Monoclinic BaYBS4 from first principles

BaYBS4 was derived from BaBiBS4 (C2/m) by replacing Bi by Y.

r2SCAN: meta-GGA DFT (our DFT code), gave the structure
HSE06: hybrid DFT (VASP), at the r2SCAN geometry
PBEsol: plane-wave DFT (our DFT code), relaxed for itself

Computing times, on virtual CPUs of a shared AMD EPYC server
Method | k-points | One run
r2SCAN (our DFT code) | 5×5×4 | 1.8 min on 1 CPU
PBEsol (our DFT code) | 5×5×4 | 51 s on 1 CPU
SCAN (VASP) | 5×5×4 | not given
HSE06 (VASP) | 3×3×2 | not given
DD-RSH-CAM+SOC (our DFT code) | 3×3×2 | 3.2 min on 4 CPUs
One run is the wall time to compute the 14-atom cell from scratch, at fixed geometry with those k-points, plus any analysis of its bands, orbitals and charges, which differs between methods. One run of DD-RSH-CAM+SOC (our DFT code) leaves out the run for its permittivity.

The formation energy's elemental references include the S8 molecule.

The crystal is monoclinic (C2/m). Its primitive cell in POSCAR format:
BaYBS4
1.0
7.1928 -3.0713 0.0412
7.1928 3.0713 0.0412
-1.4194 0 7.3636
B S Ba Y
2 8 2 2
Direct
0.0948 0.0948 0.6302
0.9052 0.9052 0.3698
0.0331 0.0331 0.8173
0.9669 0.9669 0.1827
0.3647 0.3647 0.9402
0.6353 0.6353 0.0598
0.867 0.3857 0.5436
0.133 0.6143 0.4564
0.6143 0.133 0.4564
0.3857 0.867 0.5436
0.1916 0.1916 0.1958
0.8084 0.8084 0.8042
0.4894 0.4894 0.2525
0.5106 0.5106 0.7475

Y has 8 S at 2.68 to 3.12 Å; B has 3 S at 1.79 to 1.81 Å.

At 0 K, r2SCAN finds it unstable, with imaginary vibration at the zone centre (down to 49i cm⁻¹).

Property | r2SCAN | HSE06 | PBEsol
Band gap (eV) | 2.02 | 2.55 | 1.46
Formation energy (eV/atom) | −1.794 | n/a | −1.581
Volume per atom (Å³) | 23.26 | n/a | 22.23
Mean static permittivity | 23.5 | n/a | 19.4
Harmonic-mean electron mass (m_e) | 0.680 | n/a | 0.620
Harmonic-mean hole mass (m_e) | 0.85 | n/a | n/a

In r2SCAN the gap is direct; the valence edge is mainly S p.